Computed properties of InAl4P2As3 (Cm)

The starting structure is that of AlAs (F-43m), with 1/5 of the Al replaced by In and 2/5 of the As replaced by P in one ordered arrangement.

Method
We optimised the atoms and lattice with plane-wave HSE06 in our DFT code, keeping the symmetry. We then ran r2SCAN+D3(BJ) (our DFT code) on the result. For comparison we relaxed it with r2SCAN (our DFT code) and the machine-learned potential PET-OMat-S.

Computing times, on virtual CPUs of a shared AMD EPYC server
Method | k-points | One run
HSE06 (our DFT code) | 7×7×7 | 3 min on 8 CPUs
r2SCAN (our DFT code) | 7×7×7 | 1.9 min on 2 CPUs
r2SCAN+D3(BJ) (our DFT code) | 7×7×7 | 2.9 min on 1 CPU
SCAN+rVV10 (VASP) | 7×7×7 | not given
HISS (our DFT code) | 4×4×4 | 2 min on 2 CPUs
PET-OMat-S | n/a | under 1 s on 1 CPU
One run is the wall time to compute the 10-atom cell from scratch, at fixed geometry with those k-points, plus any analysis of its bands, orbitals and charges, which differs between methods. Semilocal runs correct the energies, forces and stresses of HISS (our DFT code) for a coarse k-mesh, and a single run's time leaves them out.

The formation energy's elemental references include orthorhombic P.

Structure
The crystal is monoclinic, Cm (No. 8), with a = 13.295 Å, b = 4.019 Å, c = 9.826 Å, β = 119.3°. Its sites are Al 2a (0.0067, 0, 0.008), 2a (0.2036, 0, 0.811), 2a (0.6007, 0, 0.399), 2a (0.7932, 0, 0.191); P 2a (0.1996, 0, 0.051), 2a (0.7877, 0, 0.428); As 2a (0.4040, 0, 0.864), 2a (0.6117, 0, 0.656), 2a (0.9972, 0, 0.252); In 2a (0.3955, 0, 0.591). In has 2 As at 2.62 and 2 P at 2.53 Å.

Properties
Property | HSE06 | r2SCAN | PET-OMat-S | r2SCAN+D3(BJ)
Band gap (eV) | 2.12 | 1.82 | n/a | 1.81
Formation energy (eV/atom) | −0.598 | −0.612 | −0.470 | n/a
Volume per atom (Å³) | 22.89 | 22.88 | 23.44 | n/a
Bulk modulus (GPa) | n/a | n/a | 68 | n/a
Harmonic-mean hole mass (m_e) | n/a | 0.30 | n/a | 0.30

In HSE06 the gap is indirect.

Stability
At 0 K, PET-OMat-S finds no imaginary vibration in a supercell of 80 atoms.